Relaxed structures: Pb4TeSe3

A uniaxial stress strained Pb4TeSe3 along [111]. Positive strain is tensile. The atoms and the rest of the lattice relaxed, so that the only stress is the imposed one.

Pb4TeSe3 (Pm-3m), -1.2% uniaxial strain along [111], relaxed in PBEsol (GPAW):
{"group": "R-3m", "cell": {"a": 8.786, "c": 10.578}, "sites": [["Pb", "3a", 0, 0, 0], ["Pb", "9e", 0, 0.5, 0], ["Se", "9d", 0, 0.5, 0.5], ["Te", "3b", 0, 0, 0.5]]}

Pb4TeSe3 (Pm-3m), -2.4% uniaxial strain along [111], relaxed in PBEsol (GPAW):
{"group": "R-3m", "cell": {"a": 8.824, "c": 10.45}, "sites": [["Pb", "3a", 0, 0, 0], ["Pb", "9e", 0, 0.5, 0], ["Se", "9d", 0, 0.5, 0.5], ["Te", "3b", 0, 0, 0.5]]}

Pb4TeSe3 (Pm-3m), -3.6% uniaxial strain along [111], relaxed in PBEsol (GPAW):
{"group": "R-3m", "cell": {"a": 8.863, "c": 10.322}, "sites": [["Pb", "3a", 0, 0, 0], ["Pb", "9e", 0, 0.5, 0], ["Se", "9d", 0, 0.5, 0.5], ["Te", "3b", 0, 0, 0.5]]}

Pb4TeSe3 (Pm-3m), -3.6% uniaxial strain along [111], other dimensions held, relaxed in PBEsol (GPAW):
{"group": "R-3m", "cell": {"a": 8.742, "c": 10.322}, "sites": [["Pb", "3a", 0, 0, 0], ["Pb", "9e", 0, 0.5, 0], ["Se", "9d", 0, 0.5, 0.5], ["Te", "3b", 0, 0, 0.5]]}
